Crystal record: Cs4Cl3Br (Pmmm)

The starting structure is that of CsCl (Pm-3m), with 1/4 of the Cl replaced by Br in one ordered arrangement.

LDA: plane-wave DFT (VASP), gave the structure
G0W0@PBE: many-body GW (VASP), at the LDA geometry
MACE-MPA-0: machine-learned potential, relaxed for itself
r2SCAN: meta-GGA DFT (VASP), at the LDA geometry

Computing times, on virtual CPUs of a shared server
Method | k-points | One run
LDA (VASP) | 6×4×2 | not given
r2SCAN (VASP) | 6×4×2 | not given
HSE06@PBE (GPAW) | 3×3×1 | 84 s on 2 CPUs
G0W0@PBE (VASP) | 3×2×1 | not given
MACE-MPA-0 | n/a | under 1 s on 1 CPU
One run is the wall time to compute the 8-atom cell from scratch, at fixed geometry with those k-points, plus any analysis of its bands, orbitals and charges, which differs between methods.

The G0W0@PBE gap is rough, as its k-mesh is coarse. The formation energy's elemental references include the Br2 molecule.

The crystal is orthorhombic (Pmmm). Its primitive cell in extended XYZ format, in Å:
8
Lattice="4.0212 0 0 0 5.6967 0 0 0 11.3579" pbc="T T T"
Cl 2.011 2.848 8.491
Cl 2.011 0 5.679
Cl 2.011 2.848 2.867
Br 2.011 0 0
Cs 0 0 8.438
Cs 0 2.848 5.679
Cs 0 0 2.92
Cs 0 2.848 0

Property | Method and value
Band gap (eV) | LDA gives 4.57, G0W0@PBE gives 7.20, r2SCAN gives 5.31
Formation energy (eV/atom) | LDA gives −2.137, MACE-MPA-0 gives −1.981
Volume per atom (Å³) | LDA gives 32.52, MACE-MPA-0 gives 38.33
Bulk modulus (GPa) | MACE-MPA-0 gives 15
Harmonic-mean electron mass (m_e) | LDA gives 0.504
Harmonic-mean hole mass (m_e) | LDA gives 1.04

In LDA the gap is direct; the valence edge is mainly Br p; the conduction edge is mainly Cs d.

At 0 K, MACE-MPA-0 finds no imaginary vibration in a supercell of 64 atoms.